Relaxed structures: MoReS2Te2

In MoReS2Te2, every Re atom was replaced by Ta or W. Each began in the structure of MoReS2Te2, and the atoms and the lattice relaxed within its symmetry.

MoReS2Te2 (P-6m2), unstable to distortion according to a learned potential, relaxed in PBE+D3(BJ) (GPAW):
{"group": "P-6m2", "cell": {"a": 3.367, "c": 12.612}, "sites": [["Mo", "1e", "2/3", "1/3", 0], ["Re", "1d", "1/3", "2/3", 0.5], ["S", "2i", "2/3", "1/3", 0.3876], ["Te", "2h", "1/3", "2/3", 0.1477]]}
